Relaxed structures: SiC2N4

In SiC2N4, one Si atom in 4 was replaced by Pd, Ag or Cd. All runs used one cell of 28 atoms, in which the atoms and the lattice relaxed.

Ag substituting for Si in SiC2N4 (Pn-3m), 1 in 4, spin-polarized, relaxed in PBEsol:
28
Lattice="-4.9927 7.1933 0.0042 4.9927 -0.0042 -7.1933 0.0125 -7.185 -7.185" pbc="T T T"
C 4.279 -5.192 -12.372
C 0.688 -1.987 -12.369
N 3.441 -4.565 -11.745
N 1.523 -2.62 -11.744
Si 2.482 -3.592 -10.772
N 1.523 -4.565 -9.799
N 3.442 -2.62 -9.8
C 0.688 -5.19 -9.166
C 4.277 -1.991 -9.17
C -1.242 -1.785 -8.964
C 1.261 1.805 -8.966
N -1.001 -0.946 -8.125
N 1.021 0.968 -8.124
Si 0.01 0.011 -7.168
Ag 4.97 0.002 -7.177
N 1.021 -0.945 -6.211
N -1.002 0.968 -6.212
N -0.227 5.778 -5.758
N -4.801 1.431 -5.749
C 1.261 -1.786 -5.374
C -1.253 1.805 -5.374
N -1.492 2.644 -4.536
N -3.504 4.565 -4.532
Si -2.496 3.604 -3.576
N -3.504 2.647 -2.615
N -1.484 4.561 -2.619
N -0.227 1.422 -1.401
N -4.806 5.784 -1.396

Ag substituting for Si in SiC2N4 (Pn-3m), 1 in 4, spin-polarized, relaxed in r2SCAN:
28
Lattice="-4.8706 7.1767 0.0026 4.8706 -0.0026 -7.1767 0.0087 -7.1692 -7.1692" pbc="T T T"
C 4.224 -5.172 -12.336
C 0.636 -1.993 -12.337
N 3.375 -4.559 -11.723
N 1.482 -2.613 -11.726
Si 2.427 -3.586 -10.75
N 1.482 -4.562 -9.778
N 3.37 -2.61 -9.774
C 0.636 -5.172 -9.157
C 4.218 -1.996 -9.16
C -1.224 -1.779 -8.944
C 1.221 1.805 -8.944
N -1.009 -0.94 -8.105
N 1.014 0.968 -8.101
Si 0 0.014 -7.15
Ag 4.858 0.002 -7.163
N 1.014 -0.936 -6.196
N -1.017 0.964 -6.2
N -4.611 1.439 -5.725
N -0.277 5.75 -5.732
C 1.221 -1.779 -5.36
C -1.235 1.803 -5.362
N -1.44 2.641 -4.523
N -3.456 4.554 -4.52
Si -2.446 3.598 -3.567
N -3.456 2.645 -2.61
N -1.433 4.551 -2.614
N -0.277 1.432 -1.415
N -4.618 5.752 -1.412

Ag substituting for Si in SiC2N4 (Pn-3m), 1 in 4, spin-polarized, relaxed in HSE06:
28
Lattice="-5.0582 7.1424 0.0048 5.0582 -0.0048 -7.1424 0.0114 -7.1356 -7.1356" pbc="T T T"
C 4.32 -5.152 -12.28
C 0.716 -1.977 -12.277
N 3.466 -4.544 -11.672
N 1.565 -2.595 -11.671
Si 2.516 -3.571 -10.699
N 1.565 -4.543 -9.723
N 3.467 -2.597 -9.725
C 0.716 -5.149 -9.105
C 4.314 -1.983 -9.111
C -1.261 -1.774 -8.902
C 1.275 1.791 -8.903
N -1.002 -0.945 -8.073
N 1.015 0.963 -8.072
Si 0.006 0.009 -7.119
Ag 5.04 0.004 -7.124
N 1.015 -0.944 -6.165
N -1.003 0.963 -6.165
N -4.888 1.433 -5.695
N -0.2 5.728 -5.7
C 1.275 -1.775 -5.337
C -1.272 1.791 -5.337
N -1.53 2.619 -4.509
N -3.534 4.536 -4.504
Si -2.53 3.577 -3.551
N -3.534 2.624 -2.592
N -1.521 4.532 -2.596
N -0.2 1.428 -1.4
N -4.901 5.73 -1.398

Cd substituting for Si in SiC2N4 (Pn-3m), 1 in 4, spin-polarized, relaxed in PBEsol:
28
Lattice="-6.5906 6.6147 -0.0596 6.553 0.022 -6.5062 -0.196 -6.7511 -6.6802" pbc="T T T"
C 2.18 -2.01 -12.064
N 2.885 -2.855 -11.475
N -1.406 0.184 -11.413
C 4.438 -5.73 -10.737
N 3.639 -5.095 -10.018
Si 3.067 -3.504 -9.926
N 1.606 -3.434 -9.07
N 4.188 -2.585 -9.09
C 4.862 -1.747 -8.481
C -1.858 -1.786 -8.303
C 1.503 1.616 -8.302
C 1.025 -4.149 -8.226
N 5.528 -0.937 -7.913
N 0.787 0.863 -7.687
N -1.143 -1.092 -7.622
N 0.392 -4.751 -7.411
Si -0.162 -0.102 -6.686
Cd -6.706 -0.043 -6.63
N -4.983 -1.237 -6.206
N 0.834 -1.053 -5.718
N -1.124 0.874 -5.707
C 1.562 -1.647 -4.96
C -1.746 1.648 -5.019
N -2.366 2.426 -4.337
N -4.296 4.381 -4.26
Si -3.343 3.354 -3.326
N -4.338 2.342 -2.42
N -2.379 4.262 -2.294
